MnCoRu2O6 (R3)

This crystal was modelled from MnRuO3 (R3c; itself made from Ti2O3 by substitution) by making a 1 + 1 superlattice of Mn and Co (0001) planes.

Method
We optimised the atoms and lattice with plane-wave PBE in our DFT code, keeping the symmetry. We then ran r2SCAN (our DFT code) and PBEsol (GPAW) on the result. For comparison we relaxed it with the machine-learned potential PET-OMat-S.

Computing times, on virtual CPUs of a shared Intel Xeon (Granite Rapids) server
Method | k-points | One run
PBE (our DFT code) | 9×9×9 | 53 s on 16 CPUs
PBEsol (GPAW) | 9×9×9 | not given
r2SCAN (our DFT code) | 9×9×9 | 1.8 min on 8 CPUs
PET-OMat-S | n/a | under 1 s on 1 CPU
One run is the wall time to compute the 10-atom cell from scratch, at fixed geometry with those k-points, plus any analysis of its bands, orbitals and charges, which differs between methods.

The density of states is a broadened average over interpolated bands, and can be 20% or more from the value at the Fermi level itself. PBE often misses the gap of magnetic compounds like this one. Bulk MnCoRu2O6 (1 + 1 superlattice) was computed with parallel spins. At its relaxed geometry under PBE, one antiparallel start ends about 50 meV per magnetic atom lower, so the moment, gap and stability given are not the ground state's.

Structure
{"space_group": "R3 (No. 146, hexagonal axes)", "abc_angstrom": [5.03, 5.03, 13.961], "angles": [90, 90, 120], "sites": [["O", "9b", 0.3296, 0.0066, 0.2463], ["O", "9b", 0.6617, 0.0222, 0.0841], ["Co", "3a", 0, 0, 0.3493], ["Mn", "3a", 0, 0, 0.8466], ["Ru", "3a", 0, 0, 0.1578], ["Ru", "3a", 0, 0, 0.655]]}

Stability
At 0 K, PET-OMat-S finds no imaginary vibration in a supercell of 80 atoms.

Properties
Spin moment per atom (μB): r2SCAN gives 0.80, PBEsol gives 0.51
Volume per atom (Å³): PET-OMat-S gives 10.84
Bulk modulus (GPa): PET-OMat-S gives 184
Density of states within 0.4 eV of E_F (states/eV per atom): r2SCAN gives 0.49, PBEsol gives 0.81

Local-orbital WC in the program SIESTA disagrees on the volume per atom, giving 9.85 Å³. The hybrid HSEsol in our DFT code has no result, as its electronic state failed the program's own checks.